Relaxed structures: TiCo6Ge6

Biaxial strain was applied to TiCo6Ge6 in the (0001) plane. Positive strain is tensile. Indices refer to the conventional cell of the ordered crystal (P6/mmm). The atoms and the rest of the lattice relaxed, so that the only stress is the imposed one.

TiCo6Ge6 (P6/mmm), -1.5% biaxial strain in the (0001) plane, relaxed in PBEsol (GPAW):
{"group": "P6/mmm", "cell": {"a": 4.887, "c": 7.708}, "sites": [["Co", "6i", 0, 0.5, 0.2486], ["Ge", "2c", "1/3", "2/3", 0], ["Ge", "2d", "1/3", "2/3", 0.5], ["Ge", "2e", 0, 0, 0.3337], ["Ti", "1a", 0, 0, 0]]}

TiCo6Ge6 (P6/mmm), -3% biaxial strain in the (0001) plane, relaxed in PBEsol (GPAW):
{"group": "P6/mmm", "cell": {"a": 4.812, "c": 7.776}, "sites": [["Co", "6i", 0, 0.5, 0.2484], ["Ge", "2c", "1/3", "2/3", 0], ["Ge", "2d", "1/3", "2/3", 0.5], ["Ge", "2e", 0, 0, 0.3336], ["Ti", "1a", 0, 0, 0]]}

TiCo6Ge6 (P6/mmm), -4.5% biaxial strain in the (0001) plane, relaxed in PBEsol (GPAW):
{"group": "P6/mmm", "cell": {"a": 4.738, "c": 7.847}, "sites": [["Co", "6i", 0, 0.5, 0.248], ["Ge", "2c", "1/3", "2/3", 0], ["Ge", "2d", "1/3", "2/3", 0.5], ["Ge", "2e", 0, 0, 0.3336], ["Ti", "1a", 0, 0, 0]]}

TiCo6Ge6 (P6/mmm), -4.5% biaxial strain in the (0001) plane, other dimensions held, relaxed in PBEsol (GPAW):
{"group": "P6/mmm", "cell": {"a": 4.738, "c": 7.643}, "sites": [["Co", "6i", 0, 0.5, 0.2482], ["Ge", "2c", "1/3", "2/3", 0], ["Ge", "2d", "1/3", "2/3", 0.5], ["Ge", "2e", 0, 0, 0.3346], ["Ti", "1a", 0, 0, 0]]}
